Relaxed structures: PbTiO3

In PbTiO3, every Ti atom was replaced by Zr or Sn. Each began in the structure of PbTiO3, and the atoms and the lattice relaxed within its symmetry.

PbSnO3 (P4mm), held on the lattice of PbTiO3, relaxed in PBEsol (VASP):
{"group": "P4mm", "cell": {"a": 3.875, "c": 4.191}, "sites": [["O", "1b", 0.5, 0.5, 0.0446], ["O", "2c", 0, 0.5, 0.4847], ["Pb", "1a", 0, 0, 0.1028], ["Sn", "1b", 0.5, 0.5, 0.5734]]}
